Trigonal P2Se3 from first principles

This crystal was built from Bi2Se3 (R-3m) by replacing Bi by P.

Method
We optimised the atoms and lattice with plane-wave PBE+D3(BJ) in VASP, keeping the symmetry. For comparison we relaxed it with the machine-learned potential PET-OMat-S+D3(BJ) and r2SCAN+rVV10 (VASP).

Computing times, on virtual CPUs of a shared server
Method | k-points | One run
PBE+D3(BJ) (VASP) | 9×9×9 | 84 s on 1 CPU
r2SCAN+rVV10 (VASP) | 9×9×9 | 3 min on 2 CPUs
PET-OMat-S+D3(BJ) | n/a | under 1 s on 1 CPU
One run is the wall time to compute the 5-atom cell from scratch, at fixed geometry with those k-points, plus any analysis of its bands, orbitals and charges, which differs between methods.

A machine-learned potential finds that this structure, once disturbed, distorts and gains at least 22 meV per atom. The formation energy's elemental references include orthorhombic P.

Properties
Property | PBE+D3(BJ) | PET-OMat-S+D3(BJ) | r2SCAN+rVV10
Band gap (eV) | 0.11 | n/a | 0.28
Formation energy (eV/atom) | 0.026 | 0.030 | n/a
Volume per atom (Å³) | 20.13 | 20.49 | 20.94
Bulk modulus (GPa) | n/a | 37 | n/a
Shear modulus (GPa) | n/a | 21 | n/a

With 12×12×12 k-points in place of 9×9×9, PBE+D3(BJ) gives a band gap of 0.03 eV.

Stability
At 0 K, PBE+D3(BJ) finds a vibration that is very soft or unstable, though PBE+D3(BJ) in the program Quantum ESPRESSO finds no imaginary vibration at the zone centre. In PBE+D3(BJ) it is unstable against its elements.

Structure
data_P2Se3
_symmetry_space_group_name_H-M 'R-3m'
_symmetry_Int_Tables_number 166
_cell_length_a 3.61
_cell_length_b 3.61
_cell_length_c 26.762
_cell_angle_alpha 90
_cell_angle_beta 90
_cell_angle_gamma 120
loop_
_atom_site_label
_atom_site_fract_x
_atom_site_fract_y
_atom_site_fract_z
Se1 0 0 0
Se2 0 0 0.2191
P1 0 0 0.3947